Trigonal Ag5NBr2 from first principles

Ag5NBr2 was modelled from Ag5NI2 (R-3m; itself made from Li5NCl2 by substitution) by replacing I by Br.

Method
Structure relaxed by PBEsol in a DFT program. Relaxed separately: the machine-learned potential PET-OMat-S and r2SCAN.

Computing times, on virtual CPUs of a shared Intel Xeon (Granite Rapids) server
Method | k-points | One run
PBEsol | 10×10×10 | 3.4 min on 1 CPU
r2SCAN | 10×10×10 | 93 s on 2 CPUs
PET-OMat-S | n/a | under 1 s on 1 CPU
One run is the wall time to compute the 8-atom cell from scratch, at fixed geometry with those k-points, plus any analysis of its bands, orbitals and charges, which differs between methods.

A machine-learned potential finds that this structure, once disturbed, distorts and gains at least 114 meV per atom. The density of states is a broadened average over interpolated bands, and can be 20% or more from the value at the Fermi level itself. The formation energy's elemental references include the Br2 molecule.

Structure
The crystal is trigonal (R-3m). Its primitive cell in JSON:
{"lattice_angstrom": [[2.0296, 3.5154, 0.0], [-2.0296, 3.5154, 0.0], [0.0, -2.3436, 11.1177]], "species": ["N", "Ag", "Ag", "Ag", "Ag", "Ag", "Br", "Br"], "fractional": [[0.0, 0.0, 0.0], [0.5, 0.5, 0.5], [0.9331, 0.9331, 0.7993], [0.0669, 0.0669, 0.2007], [0.6866, 0.6866, 0.0598], [0.3134, 0.3134, 0.9402], [0.2148, 0.2148, 0.6443], [0.7852, 0.7852, 0.3557]]}

Properties
Property | PBEsol | PET-OMat-S | r2SCAN
Formation energy (eV/atom) | 0.322 | 0.262 | 0.225
Volume per atom (Å³) | 19.83 | 21.43 | 20.86
Density of states at E_F (states/eV per atom) | 0.23 | n/a | 0.18

It has no band gap in PBEsol, and the states at the Fermi level are mainly N p and Ag d.

Stability
At 0 K, PET-OMat-S finds it unstable, with imaginary vibration at the zone centre (down to 89i cm⁻¹). In PBEsol it is unstable against its elements.